Relaxed structures: TiSnSe4

Sheets with different numbers of (100) layers were taken from layered TiSnSe4, stacked as in the bulk. Indices refer to the conventional cell of the ordered crystal (C2/m). On the hexagonal axes of the simpler crystal in which Ti and Sn aren't told apart, (100) is of the type {0001}. Each sheet stands free in vacuum, and its atoms and in-plane lattice relaxed.

TiSnSe4 (C2/m), relaxed in LDA (SIESTA):
{"group": "C2/m", "cell": {"a": 13.239, "b": 3.641, "c": 6.62, "beta": 119.54}, "sites": [["Se", "4i", 0.1309, 0.5, 0.2808], ["Se", "4i", 0.1353, 0, 0.8263], ["Sn", "2d", 0, 0.5, 0.5], ["Ti", "2a", 0, 0, 0]]}

A sheet of TiSnSe4 (C2/m), 1 layer, relaxed in LDA (SIESTA):
6
Lattice="6.516 0 0 0 3.5895 0 0 0 16.1263" pbc="T T F"
Se 2.003 0 6.476
Se 5.521 1.795 6.523
Ti 0 0 8.063
Sn 3.258 1.795 8.063
Se 0.995 1.795 9.604
Se 4.513 0 9.65

A sheet of TiSnSe4 (C2/m), 2 layers, relaxed in LDA (SIESTA):
12
Lattice="6.5368 0 0 0 3.5951 0 0 0 21.9388" pbc="T T F"
Se 1.963 0 6.4
Se 5.617 1.798 6.484
Sn 3.318 1.798 7.888
Ti 0.031 0 8.123
Se 4.493 0 9.562
Se 1.066 1.798 9.562
Se 2.238 0 12.377
Se 5.348 1.798 12.377
Ti 3.273 1.798 13.816
Sn 6.522 0 14.051
Se 4.224 0 15.455
Se 1.34 1.798 15.539

A sheet of TiSnSe4 (C2/m), 3 layers, relaxed in PBE+D3(BJ) (GPAW):
18
Lattice="6.5598 0 0 0 3.5938 0 0 0 27.7513" pbc="T T F"
Se 2.003 0 6.287
Se 5.636 1.797 6.356
Sn 3.348 1.797 7.773
Ti 0.042 0 8.011
Se 4.499 0 9.444
Se 1.089 1.797 9.458
Se 2.304 0 12.335
Se 5.349 1.797 12.291
Sn 0.035 0 13.876
Ti 3.315 1.797 13.876
Se 4.327 0 15.417
Se 1.282 1.797 15.461
Se 2.132 0 18.307
Se 5.542 1.797 18.293
Ti 0.029 0 19.74
Sn 3.283 1.797 19.978
Se 0.995 1.797 21.395
Se 4.628 0 21.464

A sheet of TiSnSe4 (C2/m), 3 layers, relaxed in LDA (SIESTA):
18
Lattice="6.5647 0 0 0 3.6061 0 0 0 27.7513" pbc="T T F"
Se 1.982 0 6.404
Se 5.647 1.803 6.497
Sn 3.335 1.803 7.89
Ti 0.048 0 8.116
Se 4.527 0 9.549
Se 1.08 1.803 9.562
Se 5.332 1.803 12.297
Se 2.317 0 12.351
Sn 0.036 0 13.876
Ti 3.318 1.803 13.876
Se 4.318 0 15.401
Se 1.303 1.803 15.454
Se 2.109 0 18.202
Se 5.556 1.803 18.189
Ti 0.023 0 19.635
Sn 3.301 1.803 19.862
Se 4.654 0 21.348
Se 0.989 1.803 21.254
